Cubic Sr3Co4Si4 from first principles

The starting structure is that of Ca3Ir4Si4 (I-43m), with Ir replaced by Co, and Ca replaced by Sr.

Method
VASP relaxed the atoms and the lattice in PBE, with PBE PAW potentials (Si, Co, Sr_sv), a 520 eV cutoff, Gaussian smearing of 0.1 eV and 5×5×5 k-points along the computed cell's own vectors. The spins are collinear and spin–orbit coupling is left out, so no moment has an orbital part. An atom's moment is the part within a sphere round it, so the atoms' moments needn't add up to the cell's.

Computing times, on virtual CPUs of a shared Intel Xeon server
Method | k-points | Work | Runs | Total CPU time
PBE (VASP) | 5×5×5 | 1 cell of 11 atoms, relaxed | 5 | 2.4 h
A total includes any relaxation, mostly from another method's geometry, and further runs for band edges, spin states, other properties or references, whose cells and meshes can differ.

The PBE formation energy is against the pure elements, each relaxed by the same method, and has no fitted corrections. In a test on known compounds, such values lay typically 0.05 eV per atom from measured enthalpies, and over 0.18 in one case of ten. It doesn't show whether the crystal is stable against other compounds.

Structure
The crystal is cubic, I-43m (No. 217), with a = 7.338 Å. These and the sites are of the conventional cell, and the computed one has 11 atoms.

Element | Site | Position | Spin moment in PBE (μB)
Si | 8c | 0.3144, 0.3144, 0.3144 | 0.00
Co | 8c | 0.1281, 0.1281, 0.1281 | 0.00
Sr | 6b | 0, 0, 1/2 | 0.00

Results
Property | Method and value
Net spin moment of the 11-atom cell | PBE gives 0.00 μB
Formation energy | PBE gives −0.426 eV/atom
Volume | PBE gives 17.96 Å³ per atom

In PBE the state given has no atom with a moment of 0.1 μB or more, and no gap or one of under 0.1 eV. Its spins started with sizes of 2.5 μB on Co. The crystal was first relaxed from a start with parallel spins, and two other patterns of signs were then tried at that geometry. Both ended with much the same moments as the first. An order that wasn't tried may lie lower. The relaxation kept the symmetry of the atoms and their starting spins. Any distortions of under 0.02 Å were then averaged out.